Relaxed structures: Ti2Zn

In Ti2Zn, every Zn atom was replaced by Mg or Cd. Each began in the structure of Ti2Zn, and the atoms and the lattice relaxed within its symmetry.

Ti2Zn (I4/mmm), relaxed in LDA+SOC (our DFT code):
{"group": "I4/mmm", "cell": {"a": 2.903, "c": 10.766}, "sites": [["Ti", "4e", 0, 0, 0.3365], ["Zn", "2a", 0, 0, 0]]}

Ti2Zn (I4/mmm), relaxed in SCAN (VASP):
{"group": "I4/mmm", "cell": {"a": 2.996, "c": 10.627}, "sites": [["Ti", "4e", 0, 0, 0.337], ["Zn", "2a", 0, 0, 0]]}

Ti2Zn (I4/mmm), relaxed in MS0 (VASP):
{"group": "I4/mmm", "cell": {"a": 3.002, "c": 10.689}, "sites": [["Ti", "4e", 0, 0, 0.3367], ["Zn", "2a", 0, 0, 0]]}

Ti2Zn (I4/mmm), relaxed in HISS (our DFT code):
{"group": "I4/mmm", "cell": {"a": 3.044, "c": 10.354}, "sites": [["Ti", "4e", 0, 0, 0.3342], ["Zn", "2a", 0, 0, 0]]}

Ti2Mg (I4/mmm), relaxed in r2SCAN (our DFT code):
{"group": "I4/mmm", "cell": {"a": 2.84, "c": 14.001}, "sites": [["Mg", "2a", 0, 0, 0], ["Ti", "4e", 0, 0, 0.3194]]}

Ti2Mg (I4/mmm), relaxed in PBEsol (VASP):
{"group": "I4/mmm", "cell": {"a": 2.814, "c": 13.842}, "sites": [["Mg", "2a", 0, 0, 0], ["Ti", "4e", 0, 0, 0.3196]]}

Ti2Mg (I4/mmm), relaxed in LDA+SOC (our DFT code):
{"group": "I4/mmm", "cell": {"a": 2.778, "c": 13.705}, "sites": [["Mg", "2a", 0, 0, 0], ["Ti", "4e", 0, 0, 0.3199]]}

Ti2Mg (I4/mmm), relaxed in SCAN (VASP):
{"group": "I4/mmm", "cell": {"a": 2.834, "c": 13.912}, "sites": [["Mg", "2a", 0, 0, 0], ["Ti", "4e", 0, 0, 0.3193]]}

Ti2Mg (I4/mmm), relaxed in MS0 (VASP):
{"group": "I4/mmm", "cell": {"a": 2.854, "c": 13.909}, "sites": [["Mg", "2a", 0, 0, 0], ["Ti", "4e", 0, 0, 0.3196]]}

Ti2Mg (I4/mmm), relaxed in HSE06 (our DFT code):
{"group": "I4/mmm", "cell": {"a": 2.837, "c": 13.987}, "sites": [["Mg", "2a", 0, 0, 0], ["Ti", "4e", 0, 0, 0.3183]]}

Ti2Mg (I4/mmm), relaxed in HISS (our DFT code):
{"group": "I4/mmm", "cell": {"a": 2.831, "c": 13.977}, "sites": [["Mg", "2a", 0, 0, 0], ["Ti", "4e", 0, 0, 0.3179]]}

Ti2Cd (I4/mmm), relaxed in LDA+SOC (our DFT code):
{"group": "I4/mmm", "cell": {"a": 2.782, "c": 13.116}, "sites": [["Cd", "2a", 0, 0, 0], ["Ti", "4e", 0, 0, 0.3241]]}

Ti2Cd (I4/mmm), relaxed in SCAN (VASP):
{"group": "I4/mmm", "cell": {"a": 2.834, "c": 13.394}, "sites": [["Cd", "2a", 0, 0, 0], ["Ti", "4e", 0, 0, 0.3231]]}

Ti2Cd (I4/mmm), relaxed in MS0 (VASP):
{"group": "I4/mmm", "cell": {"a": 2.856, "c": 13.31}, "sites": [["Cd", "2a", 0, 0, 0], ["Ti", "4e", 0, 0, 0.3238]]}

Ti2Cd (I4/mmm), relaxed in HISS (our DFT code):
{"group": "I4/mmm", "cell": {"a": 2.838, "c": 13.47}, "sites": [["Cd", "2a", 0, 0, 0], ["Ti", "4e", 0, 0, 0.3209]]}

Ti2Cd (I4/mmm), relaxed in AM05 (SIESTA):
{"group": "I4/mmm", "cell": {"a": 2.822, "c": 13.218}, "sites": [["Cd", "2a", 0, 0, 0], ["Ti", "4e", 0, 0, 0.3244]]}

Ti2Cd (I4/mmm), held on the lattice of Ti2Zn, relaxed in r2SCAN (our DFT code):
{"group": "I4/mmm", "cell": {"a": 3.024, "c": 10.549}, "sites": [["Cd", "2a", 0, 0, 0], ["Ti", "4e", 0, 0, 0.3278]]}

Ti2Cd (I4/mmm), held on the lattice of Ti2Zn, relaxed in PBEsol (VASP):
{"group": "I4/mmm", "cell": {"a": 2.961, "c": 10.714}, "sites": [["Cd", "2a", 0, 0, 0], ["Ti", "4e", 0, 0, 0.3275]]}

Ti2Cd (I4/mmm), held on the lattice of Ti2Zn, relaxed in LDA+SOC (our DFT code):
{"group": "I4/mmm", "cell": {"a": 2.903, "c": 10.766}, "sites": [["Cd", "2a", 0, 0, 0], ["Ti", "4e", 0, 0, 0.3276]]}

Ti2Cd (I4/mmm), held on the lattice of Ti2Zn, relaxed in SCAN (VASP):
{"group": "I4/mmm", "cell": {"a": 2.995, "c": 10.628}, "sites": [["Cd", "2a", 0, 0, 0], ["Ti", "4e", 0, 0, 0.3283]]}

Ti2Cd (I4/mmm), held on the lattice of Ti2Zn, relaxed in MS0 (VASP):
{"group": "I4/mmm", "cell": {"a": 3.001, "c": 10.69}, "sites": [["Cd", "2a", 0, 0, 0], ["Ti", "4e", 0, 0, 0.3286]]}

Ti2Cd (I4/mmm), held on the lattice of Ti2Zn, relaxed in HSE06 (our DFT code):
{"group": "I4/mmm", "cell": {"a": 3.035, "c": 10.529}, "sites": [["Cd", "2a", 0, 0, 0], ["Ti", "4e", 0, 0, 0.3273]]}

Ti2Cd (I4/mmm), held on the lattice of Ti2Zn, relaxed in HISS (our DFT code):
{"group": "I4/mmm", "cell": {"a": 3.044, "c": 10.353}, "sites": [["Cd", "2a", 0, 0, 0], ["Ti", "4e", 0, 0, 0.3274]]}
